Relaxed structures: SiSe2

In SiSe2, a fraction x of the Se atoms was replaced by Te. Every composition used one cell of 6 atoms with 4 of these sites, and the atoms and the lattice relaxed.

SiSe2 (Ibam), relaxed in r2SCAN+D3(BJ) (VASP):
{"group": "Ibam", "cell": {"a": 5.949, "b": 9.66, "c": 5.84}, "sites": [["Se", "8j", 0.2154, 0.1237, 0.5], ["Si", "4a", 0, 0, 0.25]]}

SiTe2 (Ibam), relaxed in r2SCAN+D3(BJ) (VASP):
{"group": "Ibam", "cell": {"a": 6.775, "b": 9.548, "c": 6.436}, "sites": [["Si", "4a", 0, 0, 0.25], ["Te", "8j", 0.2186, 0.1318, 0]]}

SiTe2 (Ibam), relaxed in rev-vdW-DF2 (VASP):
{"group": "Ibam", "cell": {"a": 6.692, "b": 9.335, "c": 6.434}, "sites": [["Si", "4a", 0, 0, 0.25], ["Te", "8j", 0.227, 0.1364, 0]]}

SiTe2 (Ibam), relaxed in HSE06+D3 (VASP):
{"group": "Ibam", "cell": {"a": 6.766, "b": 10.04, "c": 6.441}, "sites": [["Si", "4a", 0, 0, 0.25], ["Te", "8j", 0.2134, 0.1273, 0.5]]}
